Computed properties of TaPt (Pmma)

This crystal was built from VPt (Pmma) by replacing V by Ta.

How was it computed?
r2SCAN: meta-GGA DFT (VASP), gave the structure
PBEsol: plane-wave DFT (VASP), relaxed for itself

Computing times, on virtual CPUs of a shared Intel Xeon server
Method | k-points | One run
r2SCAN (VASP) | 8×13×7 | 2.2 min on 1 CPU
PBEsol (VASP) | 8×13×7 | 66 s on 1 CPU
TM (VASP) | 8×13×7 | 1.7 min on 2 CPUs
HSE06 (VASP) | 8×12×6 | 18 min on 16 CPUs
One run is the wall time to compute the 4-atom cell from scratch, at fixed geometry with those k-points, plus any analysis of its bands, orbitals and charges, which differs between methods. HSE06 (VASP) takes its exact exchange from every second k-point along each axis.

The thermal expansion is from quasi-harmonic theory to first order, for the perfect crystal. Against 74 measured crystals, r2SCAN's mean coefficient was typically 10% off, and one time in ten 30% or more. PBEsol's was no worse, at 9% and 21%. The phonons were computed in supercells, with k-meshes of their own and a smearing of 0.3 eV. The learned potential's expansion is only a rough guide: typically 10% off PBEsol's, and at times a third or more. A metal's electrons add a small part, which the learned potential leaves out. The heat capacity is that of harmonic phonons and any free electrons at the static lattice, with the work of expansion. Against 65 measured crystals, the heat capacity in r2SCAN or PBEsol was typically 1.5% off, and one time in ten 5% or more.

What does the calculation predict?
Property | Method and value
Formation energy (eV/atom) | r2SCAN gives −0.656, PBEsol gives −0.647
Volume per atom (Å³) | r2SCAN gives 16.24, PBEsol gives 15.94
Mean linear thermal expansion coefficient at 300 K (10⁻⁶/K) | r2SCAN gives 7.80, PBEsol gives 7.39
Heat capacity at constant pressure at 300 K (J/(K·mol of atoms)) | r2SCAN gives 25.1, PBEsol gives 25.0

It has no band gap in r2SCAN, and the states at the Fermi level are mainly Ta d and Pt d. It has none in HSE06 either.

What is known of its stability?
At 0 K, r2SCAN finds no imaginary vibration at the zone centre.

Where are the atoms?
The crystal is orthorhombic (Pmma). Its primitive cell in fractional coordinates:
a, b, c = 4.649, 2.789, 5.009 Å; α, β, γ = 90°, 90°, 90°
Ta 0.75 0 0.1816
Ta 0.25 0 0.8184
Pt 0.75 0.5 0.677
Pt 0.25 0.5 0.323